Relaxed structures from a DFT study of interstitial Si in HfZrO4 (Cmmm)

They can include metastable forms and reference structures, such as a clean host or a free molecule. Learned potentials proposed many of the starting structures, and made any amorphous part.

A periodic cell (Hf24O96SiZr24, charge -4), relaxed in r2SCAN:
145
Lattice="-13.71 0 0 -6.855 -6.8707 9.7154 -6.855 6.8707 9.7154" pbc="T T T"
Zr -3.484 -0.001 1.625
Zr -10.303 0.134 1.614
O -15.786 0.015 3.213
Hf -13.711 0.007 3.244
O -8.917 0.034 3.204
Hf -6.822 0.02 3.238
O -11.617 0.046 3.252
O -4.746 0.057 3.292
O -17.108 -2.108 4.842
O -13.744 -1.332 4.826
Zr -13.786 -3.425 4.86
O -10.247 -2.104 4.895
O -6.885 -1.327 4.878
Zr -17.091 0.01 4.897
Zr -10.202 -0.011 4.859
O -13.718 1.309 4.856
O -6.87 1.335 4.892
O -17.129 2.126 4.855
O -10.268 2.1 4.893
Zr -13.758 3.424 4.898
O -5.536 -3.492 6.428
O -11.568 -0.127 6.405
O -4.758 0.024 6.446
O -12.38 3.412 6.445
O -5.569 3.56 6.406
Hf -17.17 -3.455 6.481
O -15.075 -3.471 6.516
O -12.375 -3.481 6.469
O -8.205 -3.451 6.508
Hf -10.281 -3.443 6.476
Hf -13.654 -0.032 6.49
O -8.916 0.015 6.507
Hf -6.812 -0.001 6.482
O -15.744 0.066 6.505
O -15.104 3.367 6.506
Hf -10.326 3.437 6.482
O -8.222 3.421 6.507
Hf -17.195 3.468 6.489
O -17.319 -2.051 7.905
O -13.529 5.486 7.904
O -13.282 1.237 7.963
O -17.559 2.2 7.965
O -13.707 -5.644 8.141
O -6.832 -5.541 8.115
O -10.304 -4.765 8.115
O -17.139 -4.663 8.141
Zr -13.689 -3.571 8.107
Zr -6.797 -3.434 8.096
O -10.27 -2.121 8.099
O -13.709 -1.401 8.061
O -6.855 -1.323 8.096
Zr -10.332 0.009 8.095
O -6.854 1.33 8.105
O -10.284 2.106 8.105
Zr -6.809 3.427 8.096
O -17.139 4.836 8.061
O -10.282 4.758 8.097
O -6.868 5.556 8.1
Zr -17.069 0.112 8.157
Zr -13.778 3.323 8.157
O -18.503 -6.857 9.718
O -8.966 -6.856 9.718
O -15.81 -6.802 9.717
O -15.036 -3.505 9.718
O -12.344 -3.45 9.718
Hf -10.251 -3.422 9.718
O -8.171 -3.45 9.718
O -19.177 -3.333 9.718
Hf -17.025 -2.986 9.718
O -16.016 -0.997 9.718
Hf -13.736 -0.161 9.719
O -11.626 -0.113 9.72
O -18.51 0.013 9.717
O -8.954 -0.006 9.717
Hf -6.857 -0.002 9.717
Si -15.423 1.717 9.717
O -12.337 3.422 9.719
Hf -10.28 3.437 9.718
O -8.183 3.441 9.719
O -19.221 3.548 9.718
Hf -17.111 3.596 9.717
O -14.831 4.432 9.717
Hf -13.822 6.421 9.718
O -11.67 6.768 9.718
Hf -6.886 6.857 9.718
O -13.707 -5.644 11.294
O -20.542 -5.541 11.321
O -10.305 -4.765 11.321
O -17.14 -4.663 11.294
Zr -13.69 -3.57 11.329
Zr -20.508 -3.434 11.341
O -10.268 -2.121 11.336
O -20.565 -1.322 11.339
Zr -10.325 0.008 11.342
Zr -17.068 0.113 11.278
O -20.564 1.329 11.33
O -10.284 2.106 11.33
Zr -13.779 3.323 11.278
Zr -20.518 3.426 11.343
O -10.283 4.758 11.339
O -20.578 5.556 11.336
O -13.708 -1.401 11.375
O -17.137 4.836 11.374
O -17.318 -2.051 11.531
O -13.291 1.236 11.472
O -17.563 2.198 11.473
O -13.529 5.486 11.531
O -21.916 -3.451 12.928
O -15.076 -3.472 12.919
O -22.624 0.015 12.93
Hf -13.653 -0.033 12.947
O -15.743 0.068 12.93
O -21.933 3.42 12.929
O -15.104 3.368 12.931
Hf -17.194 3.468 12.945
O -19.246 -3.492 13.008
Hf -17.17 -3.455 12.954
O -12.375 -3.48 12.967
Hf -10.281 -3.443 12.959
O -11.569 -0.126 13.028
Hf -20.521 -0.001 12.954
O -18.467 0.023 12.989
O -12.38 3.412 12.988
Hf -10.326 3.436 12.954
O -19.277 3.564 13.03
O -23.957 -2.103 14.542
Zr -17.09 0.011 14.537
O -20.577 1.336 14.544
O -10.27 2.1 14.544
Zr -13.756 3.425 14.538
Zr -13.789 -3.424 14.575
O -17.106 -2.108 14.594
O -20.595 -1.328 14.557
O -13.745 -1.332 14.61
Zr -23.917 -0.011 14.575
O -13.717 1.309 14.581
O -17.129 2.126 14.58
O -18.456 0.056 16.144
O -22.627 0.036 16.23
Hf -20.532 0.019 16.196
O -15.786 0.016 16.223
Hf -13.711 0.007 16.193
O -11.617 0.045 16.184
Zr -17.195 -0.001 17.811
Zr -24.012 0.134 17.822

A periodic cell (Hf24O96SiZr24, charge -3, atomic moments summing to 0.7 μB), relaxed in r2SCAN:
145
Lattice="-13.71 0 0 -6.855 -6.8707 9.7154 -6.855 6.8707 9.7154" pbc="T T T"
O -2.102 0.007 0.014
Zr -10.346 -0.028 1.631
Zr -3.456 -0.03 1.578
O -15.805 0.013 3.224
O -8.949 -0.006 3.236
Hf -6.866 0.01 3.235
O -4.781 -0.025 3.243
O -11.648 0.008 3.281
Hf -13.734 0.066 3.277
Zr -3.422 -0.003 4.846
O -13.712 1.392 4.844
Zr -13.702 -3.396 4.868
O -10.252 -2.157 4.877
O -17.114 -2.111 4.86
O -13.726 -1.274 4.874
O -6.863 -1.323 4.861
Zr -10.274 -0.043 4.869
O -6.815 1.32 4.862
O -17.13 2.109 4.85
O -10.203 2.072 4.864
Hf -10.275 -3.586 6.477
O -8.187 -3.461 6.478
Hf -17.136 -3.443 6.478
O -15.056 -3.415 6.478
O -12.354 -3.417 6.477
O -5.504 -3.417 6.478
O -15.793 0.028 6.477
O -11.624 -0.008 6.478
O -8.919 -0.016 6.477
Hf -6.839 0.006 6.477
O -4.764 -0.016 6.478
Hf -13.706 0.135 6.478
O -12.201 3.186 6.493
Hf -17.084 3.431 6.477
O -15.038 3.403 6.476
O -8.056 3.351 6.479
O -5.454 3.441 6.477
Hf -10.065 3.452 6.476
O -13.766 -5.504 8.1
O -6.851 -5.544 8.102
O -17.157 -4.753 8.093
O -10.251 -4.817 8.124
Zr -13.701 -3.396 8.086
Zr -6.848 -3.432 8.107
O -10.251 -2.158 8.078
O -17.115 -2.111 8.095
O -13.726 -1.275 8.082
O -6.863 -1.322 8.094
Zr -17.129 -0.003 8.108
Zr -10.274 -0.043 8.087
O -6.814 1.32 8.093
O -13.719 1.391 8.114
O -17.129 2.109 8.104
O -10.195 2.069 8.092
Zr -6.786 3.442 8.124
Zr -13.65 3.652 8.061
O -17.12 4.757 8.106
O -6.853 5.546 8.105
O -9.772 4.655 8.262
O -14.253 5.653 8.266
Hf -6.908 -6.859 9.726
Hf -13.781 -6.79 9.723
Hf -10.242 -3.489 9.681
O -19.194 -3.409 9.709
Hf -17.111 -3.444 9.718
O -15.03 -3.426 9.718
O -12.33 -3.436 9.678
O -8.168 -3.44 9.734
O -18.491 -0.025 9.711
O -15.806 0.012 9.733
O -11.647 0.008 9.675
O -8.948 -0.007 9.72
Hf -6.865 0.01 9.719
Hf -13.734 0.064 9.68
Hf -17.07 3.422 9.732
O -15.021 3.424 9.741
Hf -10.198 3.353 9.72
O -19.16 3.466 9.729
O -12.289 3.519 9.707
O -18.522 6.842 9.715
O -11.692 6.796 9.718
O -15.876 -6.723 9.794
O -8.1 3.309 9.78
O -20.538 -5.525 11.335
O -17.16 -4.78 11.307
O -10.288 -4.777 11.333
Zr -13.643 -3.402 11.32
O -17.086 -2.134 11.331
O -10.266 -2.129 11.321
O -20.598 -1.3 11.329
O -13.71 -1.301 11.318
Zr -10.342 -0.029 11.325
O -13.683 1.346 11.336
O -20.534 1.351 11.303
O -17.147 2.093 11.338
Zr -20.5 3.47 11.35
Zr -13.653 3.468 11.303
O -17.122 4.743 11.349
O -10.233 4.737 11.34
O -13.744 5.57 11.34
O -13.679 -5.522 11.365
Zr -20.51 -3.401 11.37
Zr -17.17 -0.029 11.376
O -10.306 2.09 11.365
O -20.563 5.571 11.354
O -14.954 -3.568 12.889
O -21.874 -3.444 12.934
O -12.304 -3.405 12.942
Hf -10.213 -3.447 12.94
O -15.813 0.009 12.938
Hf -13.765 0.011 12.944
O -22.732 0.142 12.882
Hf -20.639 0.085 12.947
O -15.023 3.432 12.936
Hf -17.052 -3.514 12.95
O -19.141 -3.355 12.96
O -18.548 -0.078 12.957
O -11.67 -0.028 12.951
O -21.887 3.445 12.952
O -19.186 3.436 12.993
Hf -17.097 3.383 12.989
Hf -10.257 3.428 12.952
O -12.34 3.462 12.963
O -16.613 -2.214 14.408
O -21.088 -1.217 14.403
Zr -13.644 -3.427 14.546
O -17.1 2.055 14.545
Zr -20.494 -3.217 14.614
O -23.975 -2.113 14.565
O -13.706 -1.325 14.566
Zr -17.22 -0.207 14.627
Zr -10.314 -0.007 14.556
O -13.705 1.326 14.57
O -20.625 1.37 14.569
O -10.306 2.119 14.577
Zr -13.706 3.438 14.566
Si -18.843 -1.748 16.196
Hf -20.705 -0.017 16.192
O -15.795 0.013 16.195
Hf -13.745 0.002 16.195
O -11.655 -0.007 16.196
O -22.745 0.097 16.188
O -18.596 0.376 16.182
Zr -17.226 -0.207 17.756
Zr -24.007 -0.01 17.832

A periodic cell (Hf24O96SiZr24, charge -1, atomic moments summing to 0.6 μB), relaxed in r2SCAN:
145
Lattice="-13.71 0 0 -6.855 -6.8707 9.7154 -6.855 6.8707 9.7154" pbc="T T T"
Zr -10.359 0.002 1.604
Zr -3.349 -0.002 1.602
O -8.933 -0.053 3.229
Hf -13.71 -0.025 3.244
Hf -6.847 -0.021 3.213
O -4.756 -0.033 3.235
O -15.777 -0.028 3.277
O -11.64 -0.003 3.276
O -10.294 -2.114 4.846
Zr -10.247 -0.032 4.835
O -13.744 1.294 4.834
O -10.238 2.087 4.792
Zr -6.88 3.421 4.848
O -17.139 -2.123 4.893
O -13.694 -1.341 4.862
O -6.843 -1.339 4.867
Zr -3.445 -0.017 4.857
O -6.867 1.31 4.85
O -3.464 2.094 4.85
Zr -13.688 3.42 4.85
Hf -10.282 -3.421 6.445
O -12.37 3.18 6.409
Hf -10.323 3.278 6.397
O -15.127 3.4 6.383
Hf -17.134 -3.511 6.494
O -5.506 -3.462 6.482
O -15.051 -3.442 6.471
O -12.352 -3.431 6.47
O -8.2 -3.425 6.484
O -15.788 -0.022 6.474
Hf -13.697 -0.007 6.463
O -11.614 0.016 6.47
O -8.93 -0.01 6.477
Hf -6.848 -0.014 6.474
O -4.773 0.003 6.491
Hf -17.213 3.402 6.466
O -8.248 3.445 6.48
O -5.557 3.392 6.482
O -6.85 -5.556 8.096
O -13.676 -5.501 8.096
O -17.072 -4.813 8.097
O -10.27 -4.69 8.097
Zr -13.709 -3.424 8.096
Zr -6.845 -3.446 8.096
O -17.145 -2.155 8.097
O -10.276 -2.106 8.096
O -13.689 -1.323 8.096
O -6.847 -1.333 8.096
Zr -17.11 -0.052 8.096
Zr -10.287 -0.028 8.096
O -13.758 1.284 8.096
O -6.876 1.312 8.097
O -17.114 2.089 8.096
O -10.217 2.1 8.096
Zr -14.015 3.345 8.096
Zr -6.92 3.418 8.096
O -17.171 4.708 8.096
O -10.616 4.751 8.097
Si -12.303 5.158 8.097
O -6.843 5.517 8.096
O -19.215 -3.463 9.711
Hf -17.133 -3.511 9.699
O -15.051 -3.442 9.722
O -12.352 -3.43 9.723
Hf -10.282 -3.422 9.748
O -8.2 -3.425 9.709
Hf -20.557 -0.014 9.719
O -18.482 0.003 9.701
O -15.787 -0.021 9.718
Hf -13.698 -0.007 9.729
O -11.614 0.016 9.722
O -8.93 -0.01 9.716
O -19.266 3.393 9.71
Hf -17.212 3.402 9.727
O -8.247 3.445 9.713
Hf -20.509 6.85 9.692
O -18.431 6.829 9.655
O -12.369 3.181 9.784
Hf -10.322 3.278 9.795
O -15.126 3.401 9.809
O -15.777 -6.674 9.895
O -11.58 -6.553 9.891
O -20.555 -5.571 11.325
Zr -20.573 -3.451 11.33
Zr -13.702 -3.462 11.333
O -17.138 -2.122 11.299
O -10.294 -2.115 11.347
O -20.552 -1.339 11.325
O -13.694 -1.341 11.33
Zr -17.155 -0.017 11.336
O -20.577 1.31 11.342
O -17.173 2.095 11.343
Zr -20.589 3.421 11.345
Zr -13.688 3.42 11.342
O -17.171 4.749 11.314
O -10.328 4.736 11.288
O -20.554 5.531 11.32
O -13.667 5.53 11.313
O -13.707 -5.543 11.373
O -17.193 -4.744 11.372
O -10.189 -4.731 11.367
Zr -10.247 -0.033 11.357
O -13.743 1.295 11.358
O -10.24 2.086 11.4
O -21.909 -3.432 12.948
O -19.22 -3.435 12.939
Hf -17.147 -3.385 12.921
O -15.067 -3.405 12.949
O -15.777 -0.029 12.916
Hf -13.709 -0.025 12.948
O -11.639 -0.003 12.917
O -19.223 3.429 12.941
Hf -17.129 3.43 12.936
O -12.368 -3.441 12.968
Hf -10.274 -3.441 12.972
O -22.643 -0.053 12.963
Hf -20.557 -0.021 12.98
O -18.466 -0.033 12.958
O -15.054 3.44 12.96
O -12.365 3.436 12.969
O -21.922 3.464 12.959
Hf -10.292 3.484 12.988
O -20.562 1.327 14.536
O -17.044 2.141 14.541
O -10.338 2.126 14.536
O -17.184 -2.134 14.621
O -10.315 -2.122 14.594
O -20.521 -1.341 14.595
O -13.698 -1.34 14.588
Zr -17.059 -0.001 14.59
Zr -10.357 0.002 14.589
O -13.701 1.3 14.583
Zr -20.557 3.408 14.575
Zr -13.719 3.42 14.578
O -22.632 0.197 16.014
O -18.435 0.318 16.018
Hf -20.534 -0.003 16.218
Hf -13.654 -0.02 16.216
O -15.783 -0.035 16.251
O -11.576 -0.04 16.252
O -21.485 -1.104 17.812
Zr -23.621 -0.114 17.812
Zr -17.242 0.172 17.812
Hf -20.535 -0.002 19.405
O -15.782 -0.036 19.373

A periodic cell (Hf24O96SiZr24, charge +1, atomic moments summing to 0.7 μB), relaxed in r2SCAN:
145
Lattice="-13.71 0 0 -6.855 -6.8707 9.7154 -6.855 6.8707 9.7154" pbc="T T T"
Zr -10.302 -0.011 1.626
Zr -3.431 -0.001 1.634
O -11.654 -0.068 3.208
O -4.824 -0.051 3.244
Hf -13.734 -0.025 3.24
Hf -6.895 0.028 3.181
O -8.951 0.058 3.208
O -15.821 0.004 3.266
O -10.488 2.18 4.7
O -7.107 -1.487 4.812
O -6.85 1.314 4.818
O -10.013 -2.178 4.927
O -3.457 -2.126 4.86
O -13.738 -1.347 4.855
Zr -3.507 -0.004 4.878
Zr -10.327 0.175 4.852
O -13.663 1.306 4.854
O -3.436 2.107 4.853
Zr -13.608 3.42 4.875
Si -8.565 -1.693 5.704
O -8.227 -3.25 6.349
O -15.051 -3.461 6.462
O -12.377 -3.479 6.476
O -5.506 -3.453 6.481
Hf -17.104 -3.444 6.479
O -11.626 -0.129 6.463
O -15.829 -0.011 6.468
Hf -13.733 -0.028 6.465
O -4.891 0.027 6.464
Hf -10.145 3.099 6.528
Hf -17.076 3.414 6.472
O -15.002 3.42 6.465
O -12.287 3.379 6.478
O -5.473 3.422 6.487
O -8.127 3.496 6.485
Hf -10.42 -3.736 6.56
Hf -7.049 0.249 6.57
O -9.174 1.058 6.551
O -10.284 -2.213 8.026
O -13.709 -5.567 8.104
O -6.889 -5.504 8.063
O -17.135 -4.769 8.084
Zr -13.75 -3.454 8.123
Zr -6.789 -3.368 8.144
O -17.157 -2.125 8.087
O -13.735 -1.356 8.077
O -6.824 -1.28 8.105
Zr -17.206 -0.01 8.073
Zr -10.258 -0.031 8.062
O -13.675 1.296 8.079
O -17.139 2.109 8.092
Zr -13.609 3.407 8.068
Zr -6.808 3.507 8.114
O -10.211 4.656 8.052
O -17.119 4.75 8.084
O -13.699 5.525 8.071
O -6.839 5.581 8.123
O -10.26 -4.858 8.17
O -6.879 1.389 8.195
O -10.517 2.083 8.307
O -18.494 -6.862 9.702
Hf -6.863 -6.811 9.726
Hf -17.134 -3.474 9.711
O -15.056 -3.465 9.719
O -19.225 -3.433 9.719
O -12.363 -3.448 9.704
Hf -10.276 -3.415 9.727
O -8.194 -3.42 9.688
O -11.618 -0.08 9.697
O -18.486 0.01 9.731
O -15.798 -0.003 9.672
Hf -13.707 -0.014 9.684
O -8.927 -0.036 9.702
Hf -17.106 3.447 9.688
O -15.039 3.396 9.662
O -8.172 3.449 9.726
O -19.18 3.462 9.732
Hf -13.716 6.822 9.688
O -11.628 6.783 9.715
O -8.94 6.832 9.729
O -15.795 6.852 9.702
Hf -20.561 -0.006 9.76
O -12.372 3.517 9.761
Hf -10.278 3.457 9.752
O -13.696 -5.572 11.314
O -17.147 -4.752 11.335
O -10.276 -4.766 11.335
Zr -13.697 -3.456 11.338
O -17.115 -2.101 11.271
O -10.246 -2.126 11.339
O -13.722 -1.354 11.307
O -20.596 -1.321 11.344
Zr -17.105 -0.016 11.311
Zr -10.281 0.003 11.31
O -13.705 1.292 11.317
O -17.098 2.101 11.324
O -10.245 2.103 11.349
Zr -20.526 3.447 11.323
Zr -13.775 3.424 11.287
O -13.775 5.53 11.341
O -20.575 5.559 11.317
O -20.583 -5.535 11.354
Zr -20.605 -3.428 11.365
O -20.537 1.333 11.364
O -17.062 4.724 11.352
O -10.25 4.763 11.385
O -12.343 -3.436 12.934
O -19.224 -3.343 12.904
Hf -17.125 -3.344 12.928
O -18.466 -0.056 12.941
Hf -13.707 -0.072 12.908
O -11.631 -0.026 12.934
Hf -17.083 3.346 12.923
O -12.308 3.417 12.859
Hf -10.211 3.428 12.949
O -21.891 -3.458 12.993
O -15.037 -3.445 12.958
Hf -10.253 -3.443 12.96
O -22.642 -0.007 12.959
Hf -20.557 -0.014 12.97
O -15.78 -0.041 12.952
O -15.002 3.329 12.998
O -21.873 3.421 12.952
O -19.162 3.471 12.979
Zr -13.445 3.227 14.468
Zr -13.649 -3.421 14.572
O -17.074 -2.166 14.629
O -23.987 -2.125 14.575
O -20.535 -1.333 14.587
O -13.686 -1.337 14.568
Zr -17.135 -0.128 14.577
Zr -10.288 -0.023 14.56
O -20.547 1.317 14.569
O -13.695 1.259 14.56
O -17.154 2.05 14.557
O -10.345 2.107 14.569
Zr -20.556 3.423 14.553
O -22.643 0.005 16.177
Hf -20.562 -0.006 16.188
O -18.468 0.012 16.208
O -15.783 0.001 16.197
Hf -13.711 -0.028 16.213
O -11.634 -0.011 16.189
Zr -17.124 -0.166 17.821
Zr -23.991 -0.01 17.803

A periodic cell (Hf24O96SiZr24, charge +3, atomic moments summing to 0.7 μB), relaxed in r2SCAN:
145
Lattice="-13.71 0 0 -6.855 -6.8707 9.7154 -6.855 6.8707 9.7154" pbc="T T T"
O -4.809 0.016 0.023
Zr -10.475 -0.12 1.583
Zr -3.399 -0.004 1.568
Si -6.349 -0.64 3.238
O -9.15 -0.255 3.238
O -4.806 -0.132 3.238
O -15.849 -0.001 3.239
Hf -13.791 -0.004 3.238
O -11.733 0.026 3.238
Hf -8.154 1.422 3.24
O -6.711 -1.309 4.699
O -9.984 2.031 4.68
O -10.36 -2.161 4.874
O -17.124 -2.117 4.869
O -13.702 -1.314 4.869
Zr -10.476 -0.121 4.893
Zr -17.11 -0.003 4.909
O -13.761 1.327 4.856
O -7.027 1.485 4.916
O -17.133 2.1 4.855
Zr -13.699 3.437 4.872
O -8.966 -0.075 6.411
Hf -17.122 -3.451 6.471
O -12.351 -3.463 6.484
Hf -10.269 -3.477 6.5
O -15.047 -3.429 6.463
O -8.173 -3.385 6.469
O -5.492 -3.438 6.466
O -15.819 -0.026 6.497
Hf -13.748 0.017 6.475
O -4.809 0.015 6.455
O -11.671 0.053 6.53
Hf -6.898 0.055 6.467
Hf -17.076 3.428 6.483
O -12.305 3.376 6.45
Hf -10.198 3.391 6.484
O -15.015 3.463 6.487
O -8.146 3.532 6.466
O -5.454 3.456 6.541
O -13.751 -5.543 8.134
O -6.887 -5.517 8.103
O -17.062 -4.779 8.105
O -10.254 -4.783 8.106
Zr -13.723 -3.414 8.06
Zr -6.794 -3.401 8.096
O -17.138 -2.147 8.13
O -10.262 -2.13 8.089
O -13.71 -1.301 8.089
O -6.844 -1.294 8.062
Zr -17.181 -0.027 8.12
Zr -10.247 -0.026 8.111
O -6.897 1.327 8.058
O -13.742 1.354 8.089
O -17.109 2.088 8.086
O -10.208 2.091 8.086
Zr -13.648 3.47 8.095
Zr -6.867 3.456 8.132
O -17.117 4.742 8.103
O -10.282 4.724 8.062
O -13.699 5.577 8.13
O -6.855 5.57 8.103
Hf -6.893 -6.854 9.717
O -18.526 -6.817 9.661
Hf -13.753 -6.815 9.726
O -19.161 -3.494 9.742
Hf -17.053 -3.479 9.708
O -12.31 -3.414 9.652
Hf -10.221 -3.443 9.709
O -8.16 -3.407 9.705
O -15.002 -3.339 9.726
O -18.494 0.015 9.725
O -15.799 -0.003 9.706
Hf -13.713 0.041 9.668
O -11.628 0.012 9.697
O -8.933 -0.017 9.725
Hf -6.86 0.004 9.72
O -19.206 3.407 9.709
Hf -17.124 3.394 9.692
O -12.347 3.432 9.726
Hf -10.267 3.419 9.721
O -8.191 3.442 9.728
O -15.028 3.485 9.722
O -8.964 6.844 9.695
O -15.821 6.796 9.78
O -20.616 -5.544 11.336
O -13.884 -5.386 11.277
O -10.278 -4.771 11.338
Zr -20.555 -3.434 11.319
Zr -13.525 -3.258 11.252
O -17.138 -2.128 11.302
O -10.297 -2.126 11.329
O -20.548 -1.323 11.323
O -13.69 -1.249 11.33
Zr -17.129 0.009 11.331
Zr -10.292 -0.002 11.337
O -20.568 1.318 11.335
O -13.713 1.343 11.329
O -17.104 2.093 11.337
O -10.273 2.106 11.335
Zr -20.544 3.43 11.342
Zr -13.711 3.382 11.326
O -17.214 4.71 11.318
O -10.269 4.754 11.322
O -20.557 5.556 11.323
O -16.841 -4.839 11.511
O -13.566 5.562 11.493
O -19.198 -3.467 12.953
O -21.883 -3.418 12.954
O -14.981 -3.387 12.954
O -12.325 -3.418 12.954
Hf -10.23 -3.436 12.954
Hf -17.211 -3.287 12.953
O -22.651 -0.024 12.954
Hf -20.568 -0.008 12.954
O -18.473 -0.036 12.954
O -15.785 -0.027 12.954
O -11.636 0.01 12.954
Hf -13.709 0.052 12.954
O -21.892 3.448 12.954
O -19.207 3.407 12.954
Hf -17.128 3.404 12.953
O -15.049 3.441 12.953
Hf -10.262 3.441 12.954
O -12.354 3.459 12.954
O -17.139 -2.128 14.605
O -10.297 -2.125 14.579
O -20.548 -1.323 14.585
O -13.689 -1.249 14.577
Zr -17.129 0.009 14.576
Zr -10.293 -0.001 14.57
O -20.567 1.318 14.573
O -13.713 1.343 14.578
O -23.983 2.106 14.572
O -17.103 2.093 14.57
Zr -20.544 3.43 14.566
Zr -13.712 3.382 14.581
Zr -13.525 -3.258 14.656
O -22.643 -0.017 16.183
Hf -20.57 0.004 16.188
O -18.494 0.014 16.183
O -15.799 -0.003 16.202
Hf -13.713 0.041 16.24
O -11.628 0.012 16.21
Zr -23.957 -0.025 17.796
Zr -17.181 -0.027 17.788

A periodic cell (Hf12O48SiZr12, charge +4), relaxed in r2SCAN:
73
Lattice="6.855 -6.8707 0 -6.855 -6.8707 0 0 0 -9.7154" pbc="T T T"
O 1.343 -10.368 -9.712
O -4.738 -6.81 -9.711
O 2.065 -6.491 -9.419
O 1.391 -3.822 -9.408
O -0.059 -12.436 -8.107
Zr 0.008 -10.341 -8.106
O -3.406 -8.961 -8.105
O 3.504 -9.018 -8.105
O 0.009 -8.219 -8.108
Zr 3.78 -7.051 -8.105
Zr -3.402 -6.836 -8.105
O 0.049 -5.531 -8.108
Si 1.728 -5.148 -8.093
O 3.4 -4.774 -8.112
O -3.335 -4.741 -8.106
Zr -0.333 -3.257 -8.111
O -0.043 -1.292 -8.105
O 2.057 -6.473 -6.817
O 1.402 -3.835 -6.817
O 1.343 -10.369 -6.498
O -1.338 -10.309 -6.477
O -2.058 -6.869 -6.476
O -4.738 -6.81 -6.497
Hf -3.341 -10.182 -6.439
Hf -0.054 -6.991 -6.447
O 4.822 -6.875 -6.404
Hf -6.777 -6.826 -6.443
Hf -3.473 -3.481 -6.441
O -1.361 -3.429 -6.4
O -3.503 -8.947 -4.878
O 3.358 -8.915 -4.92
O 0.112 -8.229 -4.881
O 0.017 -5.601 -4.877
O 3.442 -4.704 -4.876
O 0.102 -1.39 -4.92
O 0.007 -12.463 -4.813
Zr 0.031 -10.369 -4.843
Zr -3.423 -6.806 -4.842
Zr 3.436 -6.785 -4.835
O -3.401 -4.715 -4.813
Zr 0.034 -3.519 -4.839
O -4.766 -6.863 -3.251
O 2.094 -6.816 -3.251
O 1.369 -3.49 -3.252
Hf -3.403 -10.272 -3.245
O -1.33 -10.259 -3.247
O 1.372 -10.313 -3.25
Hf 3.435 -10.183 -3.246
O -2.062 -6.917 -3.246
Hf 0.01 -6.905 -3.249
O 4.739 -6.883 -3.238
O -1.277 -3.424 -3.242
Hf 0.028 -0.123 -3.244
O 0.014 -12.46 -1.68
Zr 0.034 -10.369 -1.653
Zr -3.429 -6.808 -1.654
O -3.409 -4.716 -1.682
O -3.512 -8.947 -1.618
O 3.35 -8.914 -1.575
O 0.118 -8.228 -1.616
Zr 3.396 -6.784 -1.634
O 0.025 -5.601 -1.622
O 3.437 -4.705 -1.621
Zr 0.059 -3.521 -1.643
O 0.111 -1.392 -1.574
Hf -3.341 -10.187 -0.055
Hf -0.053 -6.988 -0.052
O 4.819 -6.881 -0.096
Hf -6.778 -6.827 -0.054
Hf -3.473 -3.481 -0.055
O -1.363 -3.426 -0.102
O -1.337 -10.307 -0.022
O -2.06 -6.871 -0.023

A periodic cell (Hf12O48SiZr12, charge +4), relaxed in r2SCAN:
73
Lattice="6.855 -6.8707 0 -6.855 -6.8707 0 0 0 -9.7154" pbc="T T T"
Hf -3.6 -3.769 -9.705
O -1.366 -3.425 -9.713
O 3.797 -8.943 -8.472
O -0.395 -1.379 -8.388
Zr -0.06 -10.273 -8.065
O -3.385 -9.025 -8.109
O -0.079 -8.2 -8.112
Zr -3.415 -6.959 -8.067
Zr 3.259 -6.812 -8.065
O -0.03 -5.573 -8.098
O 3.421 -4.786 -8.103
Zr 0.114 -3.551 -8.059
O -0.019 -12.422 -8.038
O -3.455 -4.807 -8.015
Hf -3.377 -10.325 -6.457
O 1.409 -10.23 -6.541
O -4.875 -6.998 -6.543
O 2.009 -6.966 -6.489
Hf -0.097 -6.906 -6.455
O 4.683 -6.906 -6.509
Hf 6.734 -6.945 -6.509
O -1.308 -3.453 -6.499
O 1.372 -3.382 -6.487
O -1.314 -10.33 -6.433
O -2.159 -6.878 -6.433
Hf -3.359 -3.486 -6.414
O -0.021 -12.478 -4.9
Zr 0.124 -10.301 -4.871
O -3.427 -8.999 -4.869
O 3.469 -9.004 -4.857
O -0.042 -8.222 -4.865
Zr -3.59 -6.918 -4.865
Zr 3.379 -6.895 -4.872
O -0.002 -5.565 -4.868
O 3.387 -4.786 -4.865
Zr 0.005 -3.457 -4.864
O -0.084 -1.347 -4.874
O -3.448 -4.742 -4.839
Hf -3.37 -10.311 -3.279
O -1.31 -10.346 -3.301
O -2.158 -6.892 -3.3
Hf -0.096 -6.897 -3.277
Hf 6.743 -6.856 -3.324
O 1.405 -10.227 -3.191
O -4.881 -6.989 -3.196
O 2.012 -6.97 -3.248
O 4.691 -6.895 -3.235
O -1.298 -3.45 -3.223
Hf -3.346 -3.414 -3.228
O 1.376 -3.387 -3.247
O -0.018 -12.417 -1.713
Zr -0.05 -10.263 -1.666
Zr -3.414 -6.948 -1.668
Zr 3.265 -6.795 -1.678
O -3.453 -4.801 -1.696
Zr 0.134 -3.539 -1.668
O -3.396 -9.021 -1.623
O -0.084 -8.197 -1.625
O -0.028 -5.566 -1.632
O 3.413 -4.778 -1.636
O 3.79 -8.971 -1.339
O -0.414 -1.416 -1.26
Hf 0.128 -13.463 -0.025
O -1.342 -10.384 -0.009
O 1.302 -10.387 -0.006
Hf -3.399 -10.318 -0.008
Hf -0.069 -6.901 -0.01
O 2.018 -6.889 -0.019
O 4.75 -6.929 -0.019
O -4.771 -6.833 -0.011
O -2.128 -6.835 -0.01
O 1.369 -3.465 0.001
Si -1.741 -1.744 -0.022
